Crystal record: Gd4Mn3Ga8Sn8 (P4/mmm)

The starting structure is that of Gd4Co3Ga16 (P4/mmm), with the Ga on one of its sites replaced by Sn, and Co replaced by Mn.

VASP relaxed the atoms and the lattice in PBE+U, with PBE PAW potentials (Mn_pv, Ga_d, Sn_d, Gd), a 520 eV cutoff, Gaussian smearing of 0.1 eV, U = 6 eV on Gd f and 4×4×2 k-points along the computed cell's own vectors. The spins are collinear and spin–orbit coupling is left out, so no moment has an orbital part. An atom's moment is the part within a sphere round it, so the atoms' moments needn't add up to the cell's. In a test, such moments on V to Ni lay typically 0.2 to 0.4 μB from measured ordered moments. In a test, a search of spin orders like the one below ended with antiparallel spins for three in four known antiferromagnets, and with parallel ones for seven in eight ferromagnets.

Computing times, on virtual CPUs of a shared Intel Xeon server
Method | k-points | Work | Runs | Total CPU time
PBE+U (VASP) | 4×4×2 | 1 cell of 23 atoms, relaxed | 5 | 61 h
A total includes any relaxation, mostly from another method's geometry, and further runs for band edges, spin states, other properties or references, whose cells and meshes can differ.

The PBE+U formation energy is against the pure elements, each relaxed by the same method, and has no fitted corrections. In a test on known compounds, such values lay typically 0.05 eV per atom from measured enthalpies, and over 0.18 in one case of ten. It doesn't show whether the crystal is stable against other compounds.

The crystal is tetragonal (P4/mmm). Its 23-atom cell in JSON:
{"lattice_angstrom": [[6.3869, 0.0, 0.0], [0.0, 6.3869, 0.0], [0.0, 0.0, 12.1646]], "species": ["Mn", "Mn", "Mn", "Ga", "Ga", "Ga", "Ga", "Ga", "Ga", "Ga", "Ga", "Sn", "Sn", "Sn", "Sn", "Sn", "Sn", "Sn", "Sn", "Gd", "Gd", "Gd", "Gd"], "fractional": [[0.5, 0.5, 0.0], [0.5, 0.0, 0.5], [0.0, 0.5, 0.5], [0.5, 0.5, 0.2021], [0.5, 0.5, 0.7979], [0.0, 0.0, 0.8348], [0.0, 0.0, 0.1652], [0.7818, 0.7818, 0.0], [0.2182, 0.2182, 0.0], [0.2182, 0.7818, 0.0], [0.7818, 0.2182, 0.0], [0.7519, 0.7519, 0.6285], [0.2481, 0.2481, 0.6285], [0.2481, 0.7519, 0.3715], [0.7519, 0.2481, 0.3715], [0.2481, 0.2481, 0.3715], [0.7519, 0.7519, 0.3715], [0.2481, 0.7519, 0.6285], [0.7519, 0.2481, 0.6285], [0.0, 0.5, 0.8247], [0.0, 0.5, 0.1753], [0.5, 0.0, 0.1753], [0.5, 0.0, 0.8247]]}

Spin moments in μB, in the same order of atoms:
PBE+U: −2.30 −2.41 −2.41 0.03 0.03 −0.02 −0.02 0.02 0.02 0.02 0.02 0.04 0.04 0.04 0.04 0.04 0.04 0.04 0.04 6.95 6.95 6.95 6.95

Net spin moment of the 23-atom cell: PBE+U gives 22.41 μB
Formation energy: PBE+U gives −0.290 eV/atom
Volume: PBE+U gives 21.57 Å³ per atom

In PBE+U the state given has antiparallel spins that don't cancel, and no gap or one of under 0.1 eV. Its spins started with sizes of 4 μB on Mn and 7 μB on Gd. The crystal was first relaxed from a start with the spin of Gd opposed to those of the 3d metals, and two other patterns of signs were then tried at that geometry. The first state is the one given. The nearest other had parallel spins, with a net moment of 34.53 μB for this cell, and lay 31 meV per atom of Gd or Mn above it. An order that wasn't tried may lie lower. The relaxation kept the symmetry of the atoms and their starting spins. Any distortions of under 0.02 Å were then averaged out.